Relaxed structures: TaNi4Cu

In TaNi4Cu, one Ni atom in 16 was replaced by Al, Fe or Pd. All runs used one cell of 24 atoms, in which the atoms and the lattice relaxed.

Al substituting for Ni in TaNi4Cu (F-43m), 1 in 16, relaxed in r2SCAN:
{"group": "R3m", "cell": {"a": 9.337, "c": 11.321}, "sites": [["Al", "3a", 0, 0, 0.3769], ["Cu", "3a", 0, 0, 0.7501], ["Cu", "9b", 0.0018, 0.5009, 0.7498], ["Ni", "9b", 0.0843, 0.1687, 0.5403], ["Ni", "9b", 0.1678, 0.3357, 0.7093], ["Ni", "9b", 0.1689, 0.0845, 0.2118], ["Ni", "18c", 0.0009, 0.2498, 0.8746], ["Ta", "3a", 0, 0, 0.0005], ["Ta", "9b", 0.1733, 0.3465, 0.3305]]}

Al substituting for Ni in TaNi4Cu (F-43m), 1 in 16, relaxed in PBEsol:
{"group": "R3m", "cell": {"a": 9.315, "c": 11.289}, "sites": [["Al", "3a", 0, 0, 0.377], ["Cu", "3a", 0, 0, 0.7502], ["Cu", "9b", 0.0024, 0.5012, 0.7499], ["Ni", "9b", 0.0843, 0.1686, 0.5406], ["Ni", "9b", 0.168, 0.336, 0.7092], ["Ni", "9b", 0.1688, 0.0844, 0.2117], ["Ni", "18c", 0.0008, 0.2498, 0.8744], ["Ta", "3a", 0, 0, 0.0004], ["Ta", "9b", 0.1733, 0.3466, 0.3305]]}

Fe substituting for Ni in TaNi4Cu (F-43m), 1 in 16, spin-polarized, relaxed in r2SCAN:
{"group": "R3m", "cell": {"a": 9.311, "c": 11.331}, "sites": [["Cu", "3a", 0, 0, 0.7498], ["Cu", "9b", 0.0017, 0.5009, 0.7502], ["Fe", "3a", 0, 0, 0.3752], ["Ni", "9b", 0.0002, 0.5001, 0.3757], ["Ni", "9b", 0.0838, 0.1677, 0.5387], ["Ni", "9b", 0.1686, 0.0843, 0.2107], ["Ni", "18c", 0.0008, 0.2499, 0.8751], ["Ta", "3a", 0, 0, 0.0006], ["Ta", "9b", 0.1707, 0.3414, 0.3327]]}

Fe substituting for Ni in TaNi4Cu (F-43m), 1 in 16, spin-polarized, relaxed in PBEsol:
{"group": "R3m", "cell": {"a": 9.245, "c": 11.329}, "sites": [["Cu", "3a", 0, 0, 0.7493], ["Cu", "9b", 0.0004, 0.5002, 0.7502], ["Fe", "3a", 0, 0, 0.3755], ["Ni", "9b", 0.0003, 0.5002, 0.3755], ["Ni", "9b", 0.0832, 0.1664, 0.5394], ["Ni", "9b", 0.1675, 0.0838, 0.2092], ["Ni", "18c", 0.0007, 0.2503, 0.8751], ["Ta", "3a", 0, 0, 0.0001], ["Ta", "9b", 0.1671, 0.3343, 0.3339]]}

Pd substituting for Ni in TaNi4Cu (F-43m), 1 in 16, relaxed in r2SCAN:
{"group": "R3m", "cell": {"a": 9.291, "c": 11.523}, "sites": [["Cu", "3a", 0, 0, 0.7525], ["Cu", "9b", 0.0046, 0.5023, 0.7504], ["Ni", "9b", 0.0834, 0.1668, 0.5482], ["Ni", "9b", 0.1672, 0.3343, 0.7086], ["Ni", "9b", 0.1678, 0.0839, 0.202], ["Ni", "18c", 0.0007, 0.2506, 0.8743], ["Pd", "3a", 0, 0, 0.376], ["Ta", "3a", 0, 0, 0.9981], ["Ta", "9b", 0.1692, 0.3383, 0.3334]]}

Pd substituting for Ni in TaNi4Cu (F-43m), 1 in 16, relaxed in PBEsol:
{"group": "R3m", "cell": {"a": 9.265, "c": 11.49}, "sites": [["Cu", "3a", 0, 0, 0.7524], ["Cu", "9b", 0.0043, 0.5022, 0.7504], ["Ni", "9b", 0.0834, 0.1669, 0.5479], ["Ni", "9b", 0.1671, 0.3342, 0.7086], ["Ni", "9b", 0.1678, 0.0839, 0.2021], ["Ni", "18c", 0.0007, 0.2505, 0.8743], ["Pd", "3a", 0, 0, 0.3759], ["Ta", "3a", 0, 0, 0.9982], ["Ta", "9b", 0.169, 0.3379, 0.3335]]}
